Relaxed structures: Hf3Ta2Ge3

One point defect at a time was put into Hf3Ta2Ge3: Hf vacancy; Ta vacancy; Ne interstitial. The perfect cell has 32 atoms. Its lattice was held, and the atoms relaxed.

Hf3Ta2Ge3 (P63/mcm), relaxed in r2SCAN+D3(BJ)-ATM:
{"group": "P6_3/mcm", "cell": {"a": 7.829, "c": 5.375}, "sites": [["Ge", "6g", 0, 0.3908, 0.75], ["Hf", "6g", 0, 0.2549, 0.25], ["Ta", "4d", "1/3", "2/3", 0]]}

A neutral Hf vacancy in Hf3Ta2Ge3 (P63/mcm), 32-atom cell, relaxed in r2SCAN:
{"group": "Amm2", "cell": {"a": 10.79, "b": 13.597, "c": 7.85}, "sites": [["Ge", "2a", 0, 0, 0.5917], ["Ge", "2b", 0.5, 0, 0.6085], ["Ge", "4c", 0.2438, 0, 0.3907], ["Ge", "4d", 0, 0.1856, 0.1989], ["Ge", "4e", 0.5, 0.1959, 0.1961], ["Ge", "8f", 0.2508, 0.1958, 0.8045], ["Hf", "2b", 0.5, 0, 0.2559], ["Hf", "4c", 0.2483, 0, 0.7461], ["Hf", "4d", 0, 0.1256, 0.8677], ["Hf", "4e", 0.5, 0.1272, 0.8736], ["Hf", "8f", 0.2497, 0.126, 0.128], ["Ta", "8f", 0.125, 0.1685, 0.5033], ["Ta", "8f", 0.3754, 0.1661, 0.5]]}

A neutral Hf vacancy in Hf3Ta2Ge3 (P63/mcm), 32-atom cell, relaxed in PBEsol:
{"group": "Amm2", "cell": {"a": 10.718, "b": 13.518, "c": 7.805}, "sites": [["Ge", "2a", 0, 0, 0.3926], ["Ge", "2b", 0.5, 0, 0.4102], ["Ge", "4c", 0.2573, 0, 0.6085], ["Ge", "4d", 0, 0.1964, 0.8035], ["Ge", "4e", 0.5, 0.1856, 0.8003], ["Ge", "8f", 0.2491, 0.1963, 0.1959], ["Hf", "2a", 0, 0, 0.7453], ["Hf", "4c", 0.2514, 0, 0.2531], ["Hf", "4d", 0, 0.1266, 0.1257], ["Hf", "4e", 0.5, 0.1248, 0.1318], ["Hf", "8f", 0.2499, 0.1254, 0.873], ["Ta", "8f", 0.1247, 0.166, 0.5], ["Ta", "8f", 0.3751, 0.169, 0.4962]]}

A neutral Ta vacancy in Hf3Ta2Ge3 (P63/mcm), 32-atom cell, relaxed in r2SCAN:
{"group": "P312", "cell": {"a": 7.85, "c": 10.79}, "sites": [["Ge", "6l", 0.0015, 0.392, 0.3753], ["Ge", "6l", 0.0041, 0.3955, 0.8767], ["Hf", "6l", 0.2547, 0.0017, 0.1271], ["Hf", "6l", 0.2556, 0.001, 0.6249], ["Ta", "1d", "1/3", "2/3", 0.5], ["Ta", "1e", "2/3", "1/3", 0], ["Ta", "1f", "2/3", "1/3", 0.5], ["Ta", "2h", "1/3", "2/3", 0.2435], ["Ta", "2i", "2/3", "1/3", 0.2509]]}

A neutral Ta vacancy in Hf3Ta2Ge3 (P63/mcm), 32-atom cell, relaxed in PBEsol:
{"group": "P312", "cell": {"a": 7.805, "c": 10.718}, "sites": [["Ge", "6l", 0.0017, 0.3933, 0.3752], ["Ge", "6l", 0.0048, 0.3974, 0.8778], ["Hf", "6l", 0.2531, 0.0023, 0.1275], ["Hf", "6l", 0.2545, 0.0011, 0.6251], ["Ta", "1d", "1/3", "2/3", 0.5], ["Ta", "1e", "2/3", "1/3", 0], ["Ta", "1f", "2/3", "1/3", 0.5], ["Ta", "2h", "1/3", "2/3", 0.243], ["Ta", "2i", "2/3", "1/3", 0.2506]]}

A neutral Ne interstitial in Hf3Ta2Ge3 (P63/mcm), 32-atom cell, relaxed in r2SCAN:
{"group": "P-31m", "cell": {"a": 7.85, "c": 10.79}, "sites": [["Ge", "6k", 0, 0.3776, 0.3773], ["Ge", "6k", 0, 0.3922, 0.8794], ["Hf", "6k", 0, 0.2533, 0.1262], ["Hf", "6k", 0, 0.2788, 0.6361], ["Ne", "1b", 0, 0, 0.5], ["Ta", "2c", "1/3", "2/3", 0], ["Ta", "2d", "1/3", "2/3", 0.5], ["Ta", "4h", "1/3", "2/3", 0.25]]}

A neutral Ne interstitial in Hf3Ta2Ge3 (P63/mcm), 32-atom cell, relaxed in PBEsol:
{"group": "P-31m", "cell": {"a": 7.805, "c": 10.718}, "sites": [["Ge", "6k", 0, 0.3797, 0.3772], ["Ge", "6k", 0, 0.3932, 0.8794], ["Hf", "6k", 0, 0.2521, 0.1263], ["Hf", "6k", 0, 0.2766, 0.6362], ["Ne", "1b", 0, 0, 0.5], ["Ta", "2c", "1/3", "2/3", 0], ["Ta", "2d", "1/3", "2/3", 0.5], ["Ta", "4h", "1/3", "2/3", 0.2499]]}

A neutral Ne interstitial in Hf3Ta2Ge3 (P63/mcm), 32-atom cell, relaxed in r2SCAN+D3(BJ)-ATM:
{"group": "P-31m", "cell": {"a": 7.829, "c": 10.75}, "sites": [["Ge", "6k", 0, 0.3779, 0.3772], ["Ge", "6k", 0, 0.3925, 0.8794], ["Hf", "6k", 0, 0.2527, 0.1262], ["Hf", "6k", 0, 0.2782, 0.636], ["Ne", "1b", 0, 0, 0.5], ["Ta", "2c", "1/3", "2/3", 0], ["Ta", "2d", "1/3", "2/3", 0.5], ["Ta", "4h", "1/3", "2/3", 0.25]]}
